Relaxed structures: Pd9Cu2Bi

One point defect at a time was put into Pd9Cu2Bi: Bi-on-Cu antisite; Pd vacancy (site 2 of 4); Pd vacancy (site 3 of 4). The perfect cell has 24 atoms. Its lattice was held, and the atoms relaxed.

Pd9Cu2Bi (P4/mmm), relaxed in r2SCAN+D3(BJ):
{"group": "P4/mmm", "cell": {"a": 3.969, "c": 11.331}, "sites": [["Bi", "1c", 0.5, 0.5, 0], ["Cu", "2h", 0.5, 0.5, 0.3435], ["Pd", "1a", 0, 0, 0], ["Pd", "2e", 0, 0.5, 0.5], ["Pd", "2g", 0, 0, 0.3418], ["Pd", "4i", 0, 0.5, 0.1823]]}

A neutral Bi-on-Cu antisite in Pd9Cu2Bi (P4/mmm), 24-atom cell, relaxed in r2SCAN:
{"group": "I4mm", "cell": {"a": 5.649, "c": 22.803}, "sites": [["Bi", "2a", 0, 0, 0.1729], ["Bi", "2a", 0, 0, 0.4955], ["Bi", "2a", 0, 0, 0.9974], ["Cu", "2a", 0, 0, 0.33], ["Cu", "2a", 0, 0, 0.6718], ["Cu", "2a", 0, 0, 0.8316], ["Pd", "4b", 0, 0.5, 0.1702], ["Pd", "4b", 0, 0.5, 0.3314], ["Pd", "4b", 0, 0.5, 0.499], ["Pd", "8c", 0.2442, 0.2442, 0.7538], ["Pd", "8c", 0.2448, 0.2448, 0.5871], ["Pd", "8c", 0.2497, 0.2497, 0.9091]]}

A neutral Bi-on-Cu antisite in Pd9Cu2Bi (P4/mmm), 24-atom cell, relaxed in PBEsol:
{"group": "I4mm", "cell": {"a": 5.577, "c": 22.862}, "sites": [["Bi", "2a", 0, 0, 0.1726], ["Bi", "2a", 0, 0, 0.4954], ["Bi", "2a", 0, 0, 0.9979], ["Cu", "2a", 0, 0, 0.33], ["Cu", "2a", 0, 0, 0.6716], ["Cu", "2a", 0, 0, 0.8317], ["Pd", "4b", 0, 0.5, 0.17], ["Pd", "4b", 0, 0.5, 0.3314], ["Pd", "4b", 0, 0.5, 0.499], ["Pd", "8c", 0.2443, 0.2443, 0.7538], ["Pd", "8c", 0.2448, 0.2448, 0.587], ["Pd", "8c", 0.2496, 0.2496, 0.9091]]}

A neutral Bi-on-Cu antisite in Pd9Cu2Bi (P4/mmm), 24-atom cell, relaxed in r2SCAN+D3(BJ):
{"group": "I4mm", "cell": {"a": 5.613, "c": 22.662}, "sites": [["Bi", "2a", 0, 0, 0.1728], ["Bi", "2a", 0, 0, 0.4956], ["Bi", "2a", 0, 0, 0.9975], ["Cu", "2a", 0, 0, 0.33], ["Cu", "2a", 0, 0, 0.6717], ["Cu", "2a", 0, 0, 0.8317], ["Pd", "4b", 0, 0.5, 0.1702], ["Pd", "4b", 0, 0.5, 0.3314], ["Pd", "4b", 0, 0.5, 0.4989], ["Pd", "8c", 0.2442, 0.2442, 0.7538], ["Pd", "8c", 0.2448, 0.2448, 0.5871], ["Pd", "8c", 0.2497, 0.2497, 0.9091]]}

A neutral Pd vacancy (site 2 of 4) in Pd9Cu2Bi (P4/mmm), 24-atom cell, relaxed in r2SCAN:
{"group": "Fmmm", "cell": {"a": 7.989, "b": 7.989, "c": 22.803}, "sites": [["Bi", "8c", 0, 0.25, 0.25], ["Cu", "16m", 0, 0.2483, 0.0766], ["Pd", "4b", 0, 0, 0.5], ["Pd", "8d", 0.25, 0, 0.25], ["Pd", "8e", 0.25, 0.25, 0], ["Pd", "8i", 0, 0, 0.1589], ["Pd", "8i", 0, 0, 0.3444], ["Pd", "16j", 0.25, 0.25, 0.1569], ["Pd", "16n", 0.2378, 0, 0.0757]]}

A neutral Pd vacancy (site 2 of 4) in Pd9Cu2Bi (P4/mmm), 24-atom cell, relaxed in PBEsol:
{"group": "Fmmm", "cell": {"a": 7.887, "b": 7.887, "c": 22.862}, "sites": [["Bi", "8c", 0, 0.25, 0.25], ["Cu", "16m", 0, 0.2485, 0.0767], ["Pd", "4b", 0, 0, 0.5], ["Pd", "8d", 0.25, 0, 0.25], ["Pd", "8e", 0.25, 0.25, 0], ["Pd", "8i", 0, 0, 0.1587], ["Pd", "8i", 0, 0, 0.3439], ["Pd", "16j", 0.25, 0.25, 0.1571], ["Pd", "16n", 0.2393, 0, 0.0761]]}

A neutral Pd vacancy (site 2 of 4) in Pd9Cu2Bi (P4/mmm), 24-atom cell, relaxed in r2SCAN+D3(BJ):
{"group": "Fmmm", "cell": {"a": 7.937, "b": 7.937, "c": 22.662}, "sites": [["Bi", "8c", 0, 0.25, 0.25], ["Cu", "16m", 0, 0.2478, 0.0764], ["Pd", "4b", 0, 0, 0.5], ["Pd", "8d", 0.25, 0, 0.25], ["Pd", "8e", 0.25, 0.25, 0], ["Pd", "8i", 0, 0, 0.1592], ["Pd", "8i", 0, 0, 0.3446], ["Pd", "16j", 0.25, 0.25, 0.1569], ["Pd", "16n", 0.2366, 0, 0.0755]]}

A neutral Pd vacancy (site 3 of 4) in Pd9Cu2Bi (P4/mmm), 24-atom cell, relaxed in r2SCAN:
{"group": "I4mm", "cell": {"a": 5.649, "c": 22.803}, "sites": [["Bi", "4b", 0, 0.5, 0.001], ["Cu", "4b", 0, 0.5, 0.1713], ["Cu", "4b", 0, 0.5, 0.3264], ["Pd", "2a", 0, 0, 0.0032], ["Pd", "2a", 0, 0, 0.3286], ["Pd", "2a", 0, 0, 0.502], ["Pd", "2a", 0, 0, 0.6717], ["Pd", "2a", 0, 0, 0.8256], ["Pd", "8c", 0.2427, 0.2427, 0.2462], ["Pd", "8c", 0.2447, 0.2447, 0.0953], ["Pd", "8c", 0.2484, 0.2484, 0.9087]]}

A neutral Pd vacancy (site 3 of 4) in Pd9Cu2Bi (P4/mmm), 24-atom cell, relaxed in PBEsol:
{"group": "I4mm", "cell": {"a": 5.577, "c": 22.862}, "sites": [["Bi", "4b", 0, 0.5, 0.0012], ["Cu", "4b", 0, 0.5, 0.1712], ["Cu", "4b", 0, 0.5, 0.3267], ["Pd", "2a", 0, 0, 0.0031], ["Pd", "2a", 0, 0, 0.3286], ["Pd", "2a", 0, 0, 0.5014], ["Pd", "2a", 0, 0, 0.6715], ["Pd", "2a", 0, 0, 0.8261], ["Pd", "8c", 0.2434, 0.2434, 0.2465], ["Pd", "8c", 0.2453, 0.2453, 0.0949], ["Pd", "8c", 0.2485, 0.2485, 0.9087]]}

A neutral Pd vacancy (site 3 of 4) in Pd9Cu2Bi (P4/mmm), 24-atom cell, relaxed in r2SCAN+D3(BJ):
{"group": "I4mm", "cell": {"a": 5.613, "c": 22.662}, "sites": [["Bi", "4b", 0, 0.5, 0.0012], ["Cu", "4b", 0, 0.5, 0.1712], ["Cu", "4b", 0, 0.5, 0.3264], ["Pd", "2a", 0, 0, 0.003], ["Pd", "2a", 0, 0, 0.3286], ["Pd", "2a", 0, 0, 0.5022], ["Pd", "2a", 0, 0, 0.6716], ["Pd", "2a", 0, 0, 0.8255], ["Pd", "8c", 0.2424, 0.2424, 0.246], ["Pd", "8c", 0.2443, 0.2443, 0.0954], ["Pd", "8c", 0.2484, 0.2484, 0.9088]]}
